Relaxed structures: Ca

Films of Ca with (110) faces were cut to different thicknesses. Each has the bulk's composition, and bare surfaces. The in-plane lattice was held at the bulk's, and all atoms relaxed.

Ca (Fm-3m), relaxed in PBEsol (Quantum ESPRESSO):
{"group": "Fm-3m", "cell": {"a": 5.439}, "sites": [["Ca", "4a", 0, 0, 0]]}

The (110) surface of Ca (Fm-3m), 5.8 Å film, relaxed in PBEsol (Quantum ESPRESSO):
3
Lattice="3.8461 0 0 0 5.4391 0 0 0 16.858" pbc="T T F"
Ca 1.923 2.72 6.585
Ca 0 0 8.429
Ca 1.923 2.72 10.273

The (110) surface of Ca (Fm-3m), 9.6 Å film, relaxed in PBEsol (Quantum ESPRESSO) (doubtful):
5
Lattice="3.8461 0 0 0 5.4391 0 0 0 20.716" pbc="T T F"
Ca 1.923 2.72 6.551
Ca 0 0 8.45
Ca 1.923 2.72 10.358
Ca 0 0 12.266
Ca 1.923 2.72 14.165

The (110) surface of Ca (Fm-3m), 13.5 Å film, relaxed in PBEsol (Quantum ESPRESSO) (doubtful):
7
Lattice="3.8461 0 0 0 5.4391 0 0 0 24.574" pbc="T T F"
Ca 1.923 2.72 6.58
Ca 0 0 8.469
Ca 1.923 2.72 10.35
Ca 0 0 12.287
Ca 1.923 2.72 14.224
Ca 0 0 16.106
Ca 1.923 2.72 17.994

The (110) surface of Ca (Fm-3m), 17.4 Å film, relaxed in PBEsol (Quantum ESPRESSO) (doubtful):
9
Lattice="3.8461 0 0 0 5.4391 0 0 0 28.432" pbc="T T F"
Ca 1.923 2.72 6.554
Ca 0 0 8.455
Ca 1.923 2.72 10.344
Ca 0 0 12.287
Ca 1.923 2.72 14.216
Ca 0 0 16.145
Ca 1.923 2.72 18.088
Ca 0 0 19.977
Ca 1.923 2.72 21.878
